AgBiMn2O6 (Cmmm)

The starting structure is that of NaBiTi2O6 (Cmm2), with Ti replaced by Mn, and Na replaced by Ag.

VASP relaxed the atoms and the lattice in PBE+U, with PBE PAW potentials (O, Mn_pv, Ag, Bi), a 520 eV cutoff, Gaussian smearing of 0.05 eV, U = 3.9 eV on Mn d and 4×4×6 k-points along the computed cell's own vectors. r2SCAN was run once at that geometry, with no U, from the same starting spins. The spins are collinear and spin–orbit coupling is left out, so no moment has an orbital part. An atom's moment is the part within a sphere round it, so the atoms' moments needn't add up to the cell's. In a test, such moments on V to Ni lay typically 0.2 to 0.4 μB from measured ordered moments. In a test, a search of spin orders like the one below ended with antiparallel spins for three in four known antiferromagnets, and with parallel ones for seven in eight ferromagnets.

Computing times, on virtual CPUs of a shared Intel Xeon server
Method | k-points | Work | Runs | Total CPU time
PBE+U (VASP) | 4×4×6 | 1 cell of 10 atoms, relaxed | 8 | 55 min
r2SCAN (VASP) | 4×4×6 | 1 cell of 10 atoms, fixed geometry | 1 | 7.9 min
A total includes any relaxation, mostly from another method's geometry, and further runs for band edges, spin states, other properties or references, whose cells and meshes can differ.

A machine-learned potential finds that the relaxed structure, once disturbed, distorts and gains about 87 meV per atom or more. In a metal, r2SCAN tends to overstate moments. The PBE+U formation energy is against the pure elements, each relaxed by the same method but with no U on Mn. It includes the fitted corrections of Wang et al. (2021) that the Materials Project uses: −0.687 eV for each O and −1.668 eV for each Mn. In a test on known compounds, such values lay typically 0.05 eV per atom from measured enthalpies, and over 0.18 in one case of ten. It doesn't show whether the crystal is stable against other compounds.

The crystal is orthorhombic, Cmmm (No. 65), with a = 7.462 Å, b = 7.780 Å, c = 3.933 Å. These and the sites are of the conventional cell, and the computed one has 10 atoms.

Element | Site | Position | Spin moment in PBE+U (μB) | Spin moment in r2SCAN (μB)
O | 4f | 1/4, 1/4, 1/2 | −0.11 | 0.00
O | 4i | 0, 0.3196, 0 | −0.10 | −0.02
O | 4g | 0.1871, 0, 0 | −0.28 | −0.17
Mn | 4e | 1/4, 1/4, 0 | 3.56 | 3.20
Ag | 2d | 0, 0, 1/2 | −0.25 | −0.20
Bi | 2c | 0, 1/2, 1/2 | 0.04 | 0.04

Property | Method and value
Net spin moment of the 10-atom cell | PBE+U gives 6.00 μB, r2SCAN gives 6.00 μB
Formation energy | PBE+U gives −1.444 eV/atom
Volume | PBE+U gives 11.42 Å³ per atom

In PBE+U the state given has parallel spins, and no gap or one of under 0.1 eV. Its spins started with sizes of 5 μB on Mn. The crystal was first relaxed from a start with parallel spins, and two other patterns of signs were then tried at that geometry. The first state is the one given. The nearest other had antiparallel spins that cancel, and lay 116 meV per atom of Mn above it. An order that wasn't tried may lie lower. The relaxation kept the symmetry of the atoms and their starting spins. Any distortions of under 0.02 Å were then averaged out. The crystal started in the space group Cmm2 and ended in Cmmm.